Relaxed structures: LiPSe2

One point defect at a time was put into strained LiPSe2: P vacancy; Li-on-P antisite; Se vacancy (2-fold site). The perfect cell has 32 atoms. Its lattice was held, and the atoms relaxed.

A neutral P vacancy in LiPSe2 (Cc), under +2.4% of biaxial strain in the (100) plane (on the ordered crystal's own axes), 32-atom cell, spin-polarized, relaxed in PBE (VASP):
31
Lattice="5.703 -5.6674 -0.0158 5.703 5.6674 0.0158 0 -4.7329 11.3176" pbc="T T T"
Li 7.277 -2.685 0.04
Li 4.033 0.118 0.132
Se 1.229 0.163 0.061
Se 4.418 -2.911 0.226
Se 7.007 0.107 0.22
Li 7.227 2.846 0.173
Se 4.323 2.894 0.247
Se 6.272 -5.377 2.292
P 4.812 -3.395 2.352
P 6.712 0.109 2.441
P 4.552 2.727 2.498
Se 4.423 0.345 2.844
Se 6.819 -2.281 2.905
Se 6.825 2.824 2.859
Li 1.204 -2.477 5.57
Li 6.91 -2.425 5.653
Li 4.338 0.358 5.657
Se 7.122 -5.223 5.763
Se 4.1 -2.413 5.844
Se 9.769 -2.331 5.811
Li 4.301 -5.254 5.941
Se 7.148 0.466 5.888
P 7.283 -5.343 7.995
P 9.657 -2.512 8.039
P 3.931 -2.493 8.073
P 7.291 0.298 8.113
Se 9.553 -4.848 8.47
Se 3.848 -4.817 8.609
Se 1.665 -1.978 8.551
Se 7.406 -2.008 8.603
Li 9.871 -4.794 11.213

A neutral Li-on-P antisite in LiPSe2 (Cc), under +2.4% of biaxial strain in the (100) plane (on the ordered crystal's own axes), 32-atom cell, relaxed in PBE (VASP):
32
Lattice="5.703 -5.6674 -0.0158 5.703 5.6674 0.0158 0 -4.7329 11.3176" pbc="T T T"
Se 4.038 -3.066 0.111
Se 6.808 -0.299 0.128
Li 10.471 -0.09 0.078
Se 1.553 0.272 0.066
Se 4.709 2.83 0.245
P 4.014 -3.415 2.275
P 6.668 -0.382 2.307
P 5.175 2.76 2.392
Li 1.317 -0.011 2.45
Se 4.353 -5.506 2.904
Se 1.77 -2.601 3.033
Se 4.615 0.612 2.993
Se 6.029 -2.512 3.066
Li 4.376 -5.234 5.658
Se 7.207 -5.12 5.731
Li 1.372 -2.517 5.759
Li 6.894 -2.377 5.836
Se 9.946 -2.34 5.801
Li 4.551 0.48 5.771
Se 7.276 0.452 5.801
Se 4.207 -2.287 5.924
P 7.4 -5.314 7.948
P 9.735 -2.519 8.02
P 7.403 0.333 8.037
P 3.989 -2.499 8.136
Se 3.977 -4.845 8.479
Se 9.668 -4.849 8.467
Se 1.711 -1.964 8.514
Se 7.467 -2.001 8.502
Li 6.769 -7.713 11.209
Li 7.284 -1.267 11.187
Li 4.04 -4.595 11.259

A neutral Se vacancy (2-fold site) in LiPSe2 (Cc), under +2.4% of biaxial strain in the (100) plane (on the ordered crystal's own axes), 32-atom cell, relaxed in PBE (VASP):
31
Lattice="5.703 -5.6674 -0.0158 5.703 5.6674 0.0158 0 -4.7329 11.3176" pbc="T T T"
Se 4.687 2.425 0.032
Li 7.216 3.215 0.01
Se 4.068 -2.747 0.116
Se 1.019 0.108 0.102
Li 9.745 0.233 0.253
Se 7.139 -0.808 0.638
P 4.413 -2.672 2.324
P 1.087 -0.052 2.344
P 4.573 2.44 2.277
P 6.319 -1.375 2.639
Se 6.684 3.3 2.893
Se 4.659 -4.958 2.955
Se 4.555 0.234 3.045
Li 4.496 -5.125 5.681
Li 1.228 -2.321 5.653
Li 7.032 -2.217 5.705
Li 4.426 0.516 5.744
Se 7.247 -5.083 5.818
Se 9.863 -2.287 5.805
Se 4.205 -2.248 5.768
Se 7.209 0.584 5.809
P 7.37 -5.277 8.036
P 4.067 -2.43 7.989
P 9.704 -2.418 8.033
P 7.413 0.444 8.026
Se 4.004 -4.781 8.422
Se 1.793 -1.963 8.465
Se 7.443 -1.886 8.507
Se 9.6 -4.725 8.604
Li 7.737 -7.895 11.118
Li 4.692 -4.947 11.105
